Magnetic moments of Rb5Fe2CrO6 (I-42d)

The starting structure is that of Rb5Fe3O6 (I-42d), with the Fe on one of its sites replaced by Cr.

Method
VASP relaxed the atoms and the lattice in PBE+U, with PBE PAW potentials (O, Cr_pv, Fe_pv, Rb_sv), a 520 eV cutoff, Gaussian smearing of 0.05 eV, U = 3.7 eV on Cr d, U = 5.3 eV on Fe d and 4×4×4 k-points along the computed cell's own vectors. r2SCAN was run once at that geometry, with no U, from the same starting spins. Its potential for Cr has the 3p shell in the core. The spins are collinear and spin–orbit coupling is left out, so no moment has an orbital part. An atom's moment is the part within a sphere round it, so the atoms' moments needn't add up to the cell's. In a test, such moments on V to Ni lay typically 0.2 to 0.4 μB from measured ordered moments. In a test, a search of spin orders like the one below ended with antiparallel spins for three in four known antiferromagnets, and with parallel ones for seven in eight ferromagnets.

Computing times, on virtual CPUs of a shared server
Method | k-points | Work | Runs | Total CPU time
PBE+U (VASP) | 4×4×4 | 1 cell of 28 atoms, relaxed | 8 | 18 h
r2SCAN (VASP) | 4×4×4 | 1 cell of 28 atoms, fixed geometry | 1 | 3 h
A total includes any relaxation, mostly from another method's geometry, and further runs for band edges, spin states, other properties or references, whose cells and meshes can differ.

The PBE+U formation energy is against the pure elements, each relaxed by the same method but with no U on Cr or Fe. It includes the fitted corrections of Wang et al. (2021) that the Materials Project uses: −0.687 eV for each O, −1.999 eV for each Cr and −2.256 eV for each Fe. In a test on known compounds, such values lay typically 0.05 eV per atom from measured enthalpies, and over 0.18 in one case of ten. It doesn't show whether the crystal is stable against other compounds.

Results
Net spin moment of the 28-atom cell: PBE+U gives 10.00 μB, r2SCAN gives 10.00 μB
Formation energy: PBE+U gives −1.580 eV/atom
Volume: PBE+U gives 21.01 Å³ per atom

In PBE+U the state given has antiparallel spins that don't cancel, and a gap at the computed k-points. Its spins started with sizes of 4 μB on Cr and 5 μB on Fe. The crystal was first relaxed from a start with parallel spins, and two other patterns of signs were then tried at that geometry. The lower lay 10 meV per atom of Cr or Fe below the first state, so it was relaxed in its turn and is the one given. The first had parallel spins, with a net moment of 22.00 μB for this cell. So small a difference leaves the true order open. The relaxation kept the symmetry of the atoms and their starting spins. Any distortions of under 0.02 Å were then averaged out.

Structure
The crystal is tetragonal (I-42d). Its 28-atom cell in extended XYZ format, in Å:
28
Lattice="-4.3816 4.3816 7.6611 4.3816 -4.3816 7.6611 4.3816 4.3816 -7.6611" pbc="T T T"
O 3.094 -0.64 2.566
O 3.094 5.022 1.264
O 5.67 0.64 2.566
O 1.288 -0.64 8.925
O 5.022 -1.288 5.095
O 0.64 1.288 6.397
O 3.742 1.288 5.095
O 3.742 3.094 -1.264
O 0.281 6.572 1.915
O -0.281 2.191 1.915
O -2.191 4.663 5.746
O 2.191 4.1 5.746
Cr 0 0 7.661
Cr 4.382 0 3.831
Fe 2.159 6.572 1.915
Fe 2.223 -2.191 9.576
Fe 2.191 2.159 -1.915
Fe 2.191 2.223 5.746
Rb 0 0 0
Rb 0 4.382 3.831
Rb 0 0 3.721
Rb 0 4.382 0.109
Rb 0 0 11.601
Rb 0 4.382 7.552
Rb 1.902 2.191 9.576
Rb 2.479 2.191 1.915
Rb 2.191 6.284 -1.915
Rb 2.191 -1.902 5.746

Spin moments in μB, in the same order of atoms:
PBE+U: 0.06 0.06 0.06 0.06 0.06 0.06 0.06 0.06 0.09 0.09 0.09 0.09 −2.72 −2.72 3.65 3.65 3.65 3.65 0.00 0.00 0.00 0.00 0.00 0.00 0.00 0.00 0.00 0.00
r2SCAN: 0.10 0.10 0.10 0.10 0.10 0.10 0.10 0.10 0.17 0.17 0.17 0.17 −2.53 −2.53 3.47 3.47 3.47 3.47 −0.01 −0.01 −0.01 −0.01 −0.01 −0.01 0.00 0.00 0.00 0.00